Mn2V3GaS8 (R-3m)

This crystal was modelled from Mn2Cr3GaS8 (R-3m) by replacing Cr by V.

Method
PBEsol: plane-wave DFT (our DFT code), gave the structure
MACE-MPA-0: machine-learned potential, relaxed for itself
r2SCAN: meta-GGA DFT (our DFT code), relaxed for itself

Computing times, on virtual CPUs of a shared AMD EPYC server
Method | k-points | One run
PBEsol (our DFT code) | 6×6×6 | 1.9 min on 1 CPU
r2SCAN (our DFT code) | 6×6×6 | 58 s on 2 CPUs
HSE06 (our DFT code) | 6×6×6 | 69 s on 16 CPUs
HISS (our DFT code) | 6×6×6 | 98 s on 16 CPUs
HSE06 (VASP) | 3×3×3 | not given
MACE-MPA-0 | n/a | under 1 s on 1 CPU
PBEsol+DMFT (w2dynamics) | 6×6×6 | not given
One run is the wall time to compute the 14-atom cell from scratch, at fixed geometry with those k-points, plus any analysis of its bands, orbitals and charges, which differs between methods. DMFT's k-points and times are for primitive cells, which can have fewer atoms, and one run covers its bands and all the iterations of its loop.

The formation energy's elemental references include antiferromagnetic fcc Mn and the S8 molecule. Bulk Mn2V3GaS8 was computed with parallel spins. At its relaxed geometry under PBEsol, the lower of two antiparallel starts ends about 75 meV per magnetic atom lower, so the moment, gap and stability given are not the ground state's.

Properties
Property | Method and value
Band gap (eV) | PBEsol gives 0.00, r2SCAN gives 0.25
Formation energy (eV/atom) | PBEsol gives −0.737, MACE-MPA-0 gives −0.748, r2SCAN gives −1.108
Spin moment per atom (μB) | PBEsol gives 1.09, r2SCAN gives 1.14
Volume per atom (Å³) | PBEsol gives 17.88, MACE-MPA-0 gives 18.71, r2SCAN gives 18.95

It has no band gap in PBEsol, and the states at the Fermi level are mainly V d. Dynamical mean-field theory (PBEsol+DMFT in w2dynamics; U = 6 eV and J = 0.76 eV on Mn d; U = 4.9 eV and J = 0.64 eV on V d; a static U of 3 eV on S p) describes the paramagnet at 600 K. Such results depend on U and J, and some true Mott insulators stay metals. The paramagnet is a metal whose carriers scatter off the localised d electrons of Mn, so no mass enhancement is given. It has unscreened d moments of up to 4.3 μB.

Stability
At 0 K, PBEsol finds it unstable in this magnetic order.

Structure
The crystal is trigonal (R-3m). Its primitive cell in POSCAR format:
Mn2V3GaS8
1.0
3.4852 2.0122 5.9492
-3.4852 2.0122 5.9492
0 -4.0243 5.9492
S V Mn Ga
8 3 2 1
Direct
0.2417 0.2417 0.2417
0.7583 0.7583 0.7583
0.2445 0.7746 0.2445
0.7555 0.2254 0.7555
0.2445 0.2445 0.7746
0.7555 0.7555 0.2254
0.7746 0.2445 0.2445
0.2254 0.7555 0.7555
0 0 0.5
0.5 0 0
0 0.5 0
0.3723 0.3723 0.3723
0.6277 0.6277 0.6277
0 0 0